Triclinic MgCdSi2SbAs3 from first principles

MgCdSi2SbAs3 was built from MgCdSi2As4 (I-4) by replacing 25% of the As by Sb in an ordered pattern.

Structure relaxed by HSE06 in our DFT code. Relaxed separately: r2SCAN (our DFT code) and the machine-learned potential PET-OMAD-S.

Computing times, on virtual CPUs of a shared AMD EPYC server
Method | k-points | One run
HSE06 (our DFT code) | 3×3×3 | 2.7 min on 1 CPU
r2SCAN (our DFT code) | 6×6×6 | 3.4 min on 1 CPU
r2SCAN+rVV10 (VASP) | 6×6×6 | not given
Hartree-Fock (our DFT code) | 3×3×3 | 3.4 min on 1 CPU
PET-OMAD-S | n/a | under 1 s on 1 CPU
One run is the wall time to compute the 8-atom cell from scratch, at fixed geometry with those k-points, plus any analysis of its bands, orbitals and charges, which differs between methods. Semilocal runs correct the energies, forces and stresses of HSE06 (our DFT code) and Hartree-Fock (our DFT code) for a coarse k-mesh, and a single run's time leaves them out.

Spin-orbit coupling is left out of the properties listed below, though the crystal holds Sb. The HSE06 k-mesh is coarse, which can put its gap about 0.05 eV off.

The crystal is triclinic (P1). Its primitive cell in fractional coordinates:
a, b, c = 6.938, 7.041, 6.948 Å; α, β, γ = 128.59°, 128.91°, 75.04°
Mg 0.9731 0.0048 0.9962
Si 0.507 0.4851 0.999
Si 0.7659 0.2648 0.5213
Sb 0.4052 0.8774 0.0368
As 0.1294 0.1675 0.542
As 0.842 0.3711 0.9643
As 0.6337 0.5848 0.464
Cd 0.2436 0.7444 0.4763

Property | HSE06 | r2SCAN | PET-OMAD-S
Band gap (eV) | 1.47 | 1.17 | n/a
Formation energy (eV/atom) | −0.232 | −0.237 | −0.127
Volume per atom (Å³) | 25.18 | 25.18 | 24.95
Bulk modulus (GPa) | n/a | n/a | 58
Harmonic-mean electron mass (m_e) | n/a | 0.160 | n/a
Harmonic-mean hole mass (m_e) | n/a | 0.21 | n/a

In HSE06 the gap is direct. Hartree-Fock typically makes a semiconductor's gap 5.9 eV too wide. Hartree-Fock in our DFT code disagrees on the band gap, giving 6.66 eV. PBEsol in our DFT code disagrees on the band gap, giving 0.75 eV.

At 0 K, HSE06 finds no imaginary vibration at the zone centre. Its HSE06 energy of mixing from MgCdSi2As4 and MgCdSi2Sb4 in the I-4 structure is +15 meV/atom.